Relaxed structures: SiO2

In SiO2, a fraction x of the Si atoms was replaced by Ge. Every composition used one cell of 12 atoms with 4 of these sites, and the atoms and the lattice relaxed.

SiGeO4 (P63mc), unstable to distortion according to a learned potential, relaxed in PBEsol (VASP):
{"group": "P6_3mc", "cell": {"a": 5.434, "c": 8.868}, "sites": [["Ge", "2b", "1/3", "2/3", 0.4376], ["O", "2b", "1/3", "2/3", 0.2441], ["O", "6c", 0.0106, 0.5053, 0.0019], ["Si", "2b", "1/3", "2/3", 0.0625]]}

SiGe3O8 (P3m1), unstable to distortion according to a learned potential, relaxed in PBEsol (VASP):
{"group": "P3m1", "cell": {"a": 5.517, "c": 9.033}, "sites": [["Ge", "1a", 0, 0, 0.93], ["Ge", "1c", "2/3", "1/3", 0.065], ["Ge", "1c", "2/3", "1/3", 0.4453], ["O", "1a", 0, 0, 0.74], ["O", "1c", "2/3", "1/3", 0.2549], ["O", "3d", 0.3221, 0.161, 0.5044], ["O", "3d", 0.3338, 0.1669, 0.9966], ["Si", "1a", 0, 0, 0.5616]]}
